Tetragonal BaAl3Si from first principles

BaAl3Si was built from BaGa3Si (I4mm) by replacing Ga by Al.

Method
We optimised the atoms and lattice with plane-wave r2SCAN in our DFT code, keeping the symmetry. For comparison we relaxed it with PBEsol (our DFT code).

Computing times, on virtual CPUs of a shared AMD EPYC server
Method | k-points | One run
r2SCAN (our DFT code) | 9×9×9 | 52 s on 1 CPU
PBEsol (our DFT code) | 9×9×9 | 35 s on 1 CPU
SCAN (VASP) | 9×9×9 | not given
MS0 (VASP) | 9×9×9 | not given
HSE06 (our DFT code) | 7×7×7 | 68 s on 2 CPUs
One run is the wall time to compute the 5-atom cell from scratch, at fixed geometry with those k-points, plus any analysis of its bands, orbitals and charges, which differs between methods.

The plasma energy is the unscreened one, from the bands' slopes on the Fermi surface, which was sampled on a fine grid of its own, and not on the k-mesh. It is not the plasmon's energy, which is shifted by transitions between bands. Among metals that have been measured, Drude fits to optical data mostly come within 10% of such values for simple and noble metals. They are up to about 40% lower for transition metals and their compounds, and lower still for strongly correlated ones. The mean over directions is a root mean square, and can be far from the value in any one direction: here the values in the basal plane and along c differ by a factor of up to 1.9. The resistivity is only the part that phonons cause in a perfect, ordered crystal, by the Boltzmann equation with harmonic phonons and no thermal expansion. In tests, half of 74 compounds measured 1.1 to 2 times r2SCAN's value, or 1.2 to 2.1 times PBEsol's, in part from their defects. A quarter measured more, carbides often several times as much, and a few about a third less than was computed. The mean over directions is the inverse of the mean conductivity, and is near a polycrystal's value.

Structure
The crystal is tetragonal (I4mm). Its primitive cell in extended XYZ format, in Å:
5
Lattice="0 -4.5872 0 -4.5872 0 0 2.2936 -2.2936 -5.3468" pbc="T T T"
Si 0 -4.587 -4.036
Al -2.294 -2.294 -1.316
Al -2.294 -4.587 -2.711
Al 0 -2.294 -2.711
Ba -2.294 -2.294 -5.333

Properties
Formation energy (eV/atom): r2SCAN gives −0.281, PBEsol gives −0.282
Volume per atom (Å³): r2SCAN gives 22.50, PBEsol gives 21.84
Resistivity from phonons at 300 K (mean over directions), in μΩ cm: r2SCAN gives 26.0, PBEsol gives 25.6
Drude plasma energy (mean over directions), in eV: r2SCAN gives 4.28, PBEsol gives 4.33

It has no band gap in r2SCAN. It has none in HSE06 either.

Stability
At 0 K, r2SCAN finds no imaginary vibration in a supercell of 135 atoms.